Relaxed structures: Cu2CdGeS4

In Cu2CdGeS4, every Cd atom was replaced by Ca or Hg. Each began in the structure of Cu2CdGeS4, and the atoms and the lattice relaxed within its symmetry.

Cu2CdGeS4 (I-42m), relaxed in PBEsol (our DFT code):
{"group": "I-42m", "cell": {"a": 5.446, "c": 10.433}, "sites": [["Cd", "2a", 0, 0, 0], ["Cu", "4d", 0, 0.5, 0.25], ["Ge", "2b", 0, 0, 0.5], ["S", "8i", 0.229, 0.229, 0.6355]]}

Cu2CdGeS4 (I-42m), relaxed in vdW-DF3-opt1 (Quantum ESPRESSO):
{"group": "I-42m", "cell": {"a": 5.472, "c": 10.456}, "sites": [["Cd", "2a", 0, 0, 0], ["Cu", "4d", 0, 0.5, 0.25], ["Ge", "2b", 0, 0, 0.5], ["S", "8i", 0.2287, 0.2287, 0.6356]]}

Cu2CaGeS4 (I-42m), relaxed in PBEsol (our DFT code):
{"group": "I-42m", "cell": {"a": 5.812, "c": 9.465}, "sites": [["Ca", "2a", 0, 0, 0], ["Cu", "4d", 0, 0.5, 0.25], ["Ge", "2b", 0, 0, 0.5], ["S", "8i", 0.2153, 0.2153, 0.6437]]}

Cu2HgGeS4 (I-42m), relaxed in vdW-DF3-opt1 (Quantum ESPRESSO):
{"group": "I-42m", "cell": {"a": 5.492, "c": 10.461}, "sites": [["Cu", "4d", 0, 0.5, 0.25], ["Ge", "2b", 0, 0, 0.5], ["Hg", "2a", 0, 0, 0], ["S", "8i", 0.2267, 0.2267, 0.6371]]}
